Monoclinic Rb2Co4O7 from first principles

The starting structure is that of Rb2In4O7 (P-31m), with In replaced by Co.

VASP relaxed the atoms and the lattice in PBE+U, with PBE PAW potentials (O, Co, Rb_sv), a 520 eV cutoff, Gaussian smearing of 0.05 eV, U = 3.32 eV on Co d and 5×3×3 k-points along the computed cell's own vectors. r2SCAN was run once at that geometry, with no U, from the same starting spins. The spins are collinear and spin–orbit coupling is left out, so no moment has an orbital part. An atom's moment is the part within a sphere round it, so the atoms' moments needn't add up to the cell's. In a test, such moments on V to Ni lay typically 0.2 to 0.4 μB from measured ordered moments. In a test, a search of spin orders like the one below ended with antiparallel spins for three in four known antiferromagnets, and with parallel ones for seven in eight ferromagnets.

Computing times, on virtual CPUs of a shared server
Method | k-points | Work | Runs | Total CPU time
PBE+U (VASP) | 5×3×3 | 1 cell of 26 atoms, relaxed | 19 | 20 h
r2SCAN (VASP) | 5×3×3 | 1 cell of 26 atoms, fixed geometry | 1 | 3.4 h
A total includes any relaxation, mostly from another method's geometry, and further runs for band edges, spin states, other properties or references, whose cells and meshes can differ.

The PBE+U formation energy is against the pure elements, each relaxed by the same method but with no U on Co. It includes the fitted corrections of Wang et al. (2021) that the Materials Project uses: −0.687 eV for each O and −1.638 eV for each Co. In a test on known compounds, such values lay typically 0.05 eV per atom from measured enthalpies, and over 0.18 in one case of ten. It doesn't show whether the crystal is stable against other compounds.

The crystal is monoclinic (C2/m). Its 26-atom cell in POSCAR format:
Rb2Co4O7
1.0
-5.149 0 -0.0487
-0.0659 0 -6.8426
0 -8.8455 0
O Co Rb
14 8 4
Direct
0.646 0.3477 0
0.6814 0.3484 0.6781
0.8186 0.6516 0.8219
0.3186 0.6516 0.6781
0.1814 0.3484 0.8219
0 0 0
0.354 0.6523 0
0.146 0.3477 0.5
0.1814 0.3484 0.1781
0.3186 0.6516 0.3219
0.8186 0.6516 0.1781
0.6814 0.3484 0.3219
0.5 0 0.5
0.854 0.6523 0.5
0.0014 0.276 0
0.5 0.5 0.832
0.9986 0.724 0
0 0.5 0.668
0.5014 0.276 0.5
0 0.5 0.332
0.4986 0.724 0.5
0.5 0.5 0.168
0 0 0.6672
0.5 0 0.8328
0.5 0 0.1672
0 0 0.3328

Spin moments in μB, in the same order of atoms:
PBE+U: 0.17 −0.16 −0.16 0.16 0.16 0.00 −0.17 −0.17 0.16 0.16 −0.16 −0.16 0.00 0.17 2.88 0.00 −2.88 0.00 −2.88 0.00 2.88 0.00 0.00 0.00 0.00 0.00
r2SCAN: 0.20 −0.18 −0.18 0.18 0.18 0.00 −0.20 −0.20 0.18 0.18 −0.18 −0.18 0.00 0.20 2.78 0.00 −2.78 0.00 −2.78 0.00 2.78 0.00 0.00 0.00 0.00 0.00

Net spin moment of the 26-atom cell: PBE+U gives 0.00 μB, r2SCAN gives 0.00 μB
Formation energy: PBE+U gives −1.339 eV/atom
Volume: PBE+U gives 11.99 Å³ per atom

In PBE+U the state given has antiparallel spins that cancel, and a gap at the computed k-points. Its spins started with sizes of 0.6 μB on some of the Co. The cell was doubled to hold this order. The crystal was first relaxed from a start with parallel spins, and two other patterns of signs were then tried at that geometry. The lower lay 126 meV per atom of Co below the first state, so it was relaxed in its turn and is the one given. The first had parallel spins, with a net moment of 16.00 μB for this cell. An order that wasn't tried may lie lower. The relaxation kept the symmetry of the atoms and their starting spins. Any distortions of under 0.02 Å were then averaged out. The crystal started in the space group P-31m and ended in C2/m. That change may belong to this one state at 0 K, and need not be seen in a sample.